Crystal record: Sn2Ge5Se3Te4 (Cm)

The starting structure is that of GeTe (R3m), with 2/7 of the Ge replaced by Sn and 3/7 of the Te replaced by Se in one ordered arrangement.

How was it computed?
The geometry is from r2SCAN (VASP, 500 eV cutoff) under symmetry constraints. Single-point runs followed with the hybrid HSE06 (VASP). Values from PBEsol (VASP) and the machine-learned potential SevenNet-l3i5 follow a separate relaxation.

Computing times, on virtual CPUs of a shared Intel Xeon server
Method | k-points | One run
r2SCAN (VASP) | 6×6×6 | not given
r2SCAN (GPAW) | 6×6×6 | 62 min on 8 CPUs
PBEsol (VASP) | 6×6×6 | not given
HSE06 (VASP) | 3×3×3 | not given
SevenNet-l3i5 | n/a | under 1 s on 1 CPU
One run is the wall time to compute the 14-atom cell from scratch, at fixed geometry with those k-points, plus any analysis of its bands, orbitals and charges, which differs between methods.

Spin-orbit coupling is left out of the properties listed below, though the crystal holds Te.

Where are the atoms?
The crystal is monoclinic (Cm). Its primitive cell in fractional coordinates:
a, b, c = 4.143, 4.529, 21.272 Å; α, β, γ = 90.85°, 95.59°, 90°
Ge 0.0005 0.046 0.0009
Ge 0.145 0.1623 0.29
Ge 0.7174 0.7253 0.4349
Ge 0.2843 0.3452 0.5686
Ge 0.4288 0.4772 0.8576
Se 0.641 0.5238 0.282
Se 0.7786 0.7083 0.5571
Se 0.9248 0.8406 0.8496
Sn 0.5747 0.5396 0.1494
Sn 0.859 0.8519 0.7179
Te 0.0666 0.0193 0.1333
Te 0.2115 0.1448 0.423
Te 0.3516 0.3359 0.7032
Te 0.4952 0.4647 0.9904

What is known of its stability?
At 0 K, SevenNet-l3i5 finds no imaginary vibration in a supercell of 56 atoms.

What does the calculation predict?
Method | Band gap (eV) | Formation energy (eV/atom) | Volume per atom (Å³) | Bulk modulus (GPa)
r2SCAN | 0.09 | −0.122 | 28.37 | n/a
HSE06 | 0.17 | n/a | n/a | n/a
PBEsol | 0.00 | −0.165 | 26.49 | n/a
SevenNet-l3i5 | n/a | −0.185 | 28.48 | 31